Relaxed structures: AgZnBi

In AgZnBi, every Zn atom was replaced by Mg, Cu, Cd or Pb. Each began in the structure of AgZnBi, and the atoms and the lattice relaxed within its symmetry.

AgZnBi (C2/m), relaxed in r2SCAN+SOC (our DFT code):
{"group": "C2/m", "cell": {"a": 8.038, "b": 4.587, "c": 8.29, "beta": 114.16}, "sites": [["Ag", "4i", 0.1762, 0, 0.3862], ["Bi", "4i", 0.2398, 0, 0.8241], ["Zn", "4i", 0.0129, 0.5, 0.6661]]}

AgMgBi (C2/m), relaxed in N12 (VASP):
{"group": "C2/m", "cell": {"a": 8.61, "b": 4.95, "c": 7.595, "beta": 117.21}, "sites": [["Ag", "4i", 0.1802, 0, 0.3774], ["Bi", "4i", 0.229, 0, 0.8208], ["Mg", "4i", 0.0185, 0.5, 0.711]]}

AgMgBi (C2/m), relaxed in r2SCAN+SOC (our DFT code):
{"group": "C2/m", "cell": {"a": 8.76, "b": 4.955, "c": 7.802, "beta": 118.0}, "sites": [["Ag", "4i", 0.1953, 0, 0.3903], ["Bi", "4i", 0.2224, 0, 0.8013], ["Mg", "4i", 0.031, 0.5, 0.7475]]}

AgCuBi (C2/m), unstable to distortion according to a learned potential, relaxed in PBEsol (our DFT code):
{"group": "C2/m", "cell": {"a": 7.608, "b": 4.411, "c": 7.653, "beta": 109.16}, "sites": [["Ag", "4i", 0.1381, 0, 0.4131], ["Bi", "4i", 0.2238, 0.5, 0.1675], ["Cu", "4i", 0.0564, 0.5, 0.6728]]}

AgCuBi (C2/m), unstable to distortion according to a learned potential, relaxed in r2SCAN+SOC (our DFT code):
{"group": "C2/m", "cell": {"a": 7.65, "b": 4.429, "c": 8.118, "beta": 108.05}, "sites": [["Ag", "4i", 0.1398, 0, 0.4174], ["Bi", "4i", 0.2309, 0.5, 0.1868], ["Cu", "4i", 0.0531, 0.5, 0.6635]]}

AgCuBi (C2/m), unstable to distortion according to a learned potential, relaxed in HSE06 (our DFT code):
{"group": "C2/m", "cell": {"a": 7.802, "b": 4.478, "c": 7.776, "beta": 109.93}, "sites": [["Ag", "4i", 0.136, 0, 0.4087], ["Bi", "4i", 0.2212, 0.5, 0.1745], ["Cu", "4i", 0.0611, 0.5, 0.6781]]}

AgCdBi (C2/m), unstable to distortion according to a learned potential, relaxed in PBEsol (our DFT code):
{"group": "C2/m", "cell": {"a": 8.609, "b": 4.809, "c": 8.024, "beta": 118.63}, "sites": [["Ag", "4i", 0.1727, 0, 0.3836], ["Bi", "4i", 0.2421, 0.5, 0.1627], ["Cd", "4i", 0.0284, 0.5, 0.6946]]}

AgCdBi (C2/m), unstable to distortion according to a learned potential, relaxed in r2SCAN+SOC (our DFT code):
{"group": "C2/m", "cell": {"a": 8.654, "b": 4.879, "c": 8.247, "beta": 117.03}, "sites": [["Ag", "4i", 0.1766, 0, 0.394], ["Bi", "4i", 0.2471, 0, 0.8243], ["Cd", "4i", 0.0274, 0.5, 0.6957]]}

AgCdBi (C2/m), unstable to distortion according to a learned potential, relaxed in HSE06 (our DFT code):
{"group": "C2/m", "cell": {"a": 8.751, "b": 4.917, "c": 8.053, "beta": 117.54}, "sites": [["Ag", "4i", 0.1723, 0, 0.388], ["Bi", "4i", 0.2498, 0, 0.826], ["Cd", "4i", 0.0325, 0.5, 0.706]]}

AgPbBi (C2/m), relaxed in PBEsol (our DFT code) (doubtful: the cells may differ in a second way, such as a distortion that only some of them made, so their differences needn't come from the stated change):
{"group": "C2/m", "cell": {"a": 8.463, "b": 4.879, "c": 8.515, "beta": 108.97}, "sites": [["Ag", "4i", 0.2489, 0, 0.2468], ["Bi", "4i", 0.1239, 0, 0.8726], ["Pb", "4i", 0.1251, 0.5, 0.3764]]}

AgPbBi (C2/m), relaxed in N12 (VASP) (doubtful: the cells may differ in a second way, such as a distortion that only some of them made, so their differences needn't come from the stated change):
{"group": "C2/m", "cell": {"a": 8.528, "b": 4.916, "c": 8.579, "beta": 108.99}, "sites": [["Ag", "4i", 0.2484, 0, 0.2454], ["Bi", "4i", 0.1239, 0, 0.8723], ["Pb", "4i", 0.1249, 0.5, 0.376]]}

AgPbBi (C2/m), relaxed in r2SCAN+SOC (our DFT code) (doubtful: the cells may differ in a second way, such as a distortion that only some of them made, so their differences needn't come from the stated change):
{"group": "C2/m", "cell": {"a": 8.752, "b": 5.045, "c": 8.393, "beta": 110.22}, "sites": [["Ag", "4i", 0.2478, 0, 0.2444], ["Bi", "4i", 0.1179, 0, 0.8537], ["Pb", "4i", 0.1216, 0.5, 0.3667]]}

AgPbBi (C2/m), relaxed in HSE06 (our DFT code) (doubtful: the cells may differ in a second way, such as a distortion that only some of them made, so their differences needn't come from the stated change):
{"group": "C2/m", "cell": {"a": 8.601, "b": 4.962, "c": 8.652, "beta": 110.42}, "sites": [["Ag", "4i", 0.2468, 0, 0.2417], ["Bi", "4i", 0.1236, 0, 0.8624], ["Pb", "4i", 0.1259, 0.5, 0.3694]]}

AgCdBi (C2/m), held on the lattice of AgZnBi, relaxed in r2SCAN (our DFT code):
{"group": "C2/m", "cell": {"a": 8.113, "b": 4.592, "c": 8.139, "beta": 115.76}, "sites": [["Ag", "4i", 0.1484, 0, 0.4258], ["Bi", "4i", 0.2144, 0.5, 0.1504], ["Cd", "4i", 0.0584, 0.5, 0.6927]]}

AgCdBi (C2/m), held on the lattice of AgZnBi, relaxed in PBEsol (our DFT code):
{"group": "C2/m", "cell": {"a": 8.165, "b": 4.571, "c": 7.913, "beta": 117.86}, "sites": [["Ag", "4i", 0.164, 0, 0.3901], ["Bi", "4i", 0.2274, 0.5, 0.1513], ["Cd", "4i", 0.0381, 0.5, 0.6916]]}

AgCdBi (C2/m), held on the lattice of AgZnBi, relaxed in r2SCAN+SOC (our DFT code):
{"group": "C2/m", "cell": {"a": 8.041, "b": 4.586, "c": 8.291, "beta": 114.14}, "sites": [["Ag", "4i", 0.1459, 0, 0.4382], ["Bi", "4i", 0.2084, 0.5, 0.15], ["Cd", "4i", 0.0646, 0.5, 0.6891]]}

AgCdBi (C2/m), held on the lattice of AgZnBi, relaxed in HSE06 (our DFT code):
{"group": "C2/m", "cell": {"a": 8.197, "b": 4.662, "c": 8.011, "beta": 115.89}, "sites": [["Ag", "4i", 0.1535, 0, 0.4094], ["Bi", "4i", 0.224, 0.5, 0.1548], ["Cd", "4i", 0.051, 0.5, 0.6967]]}
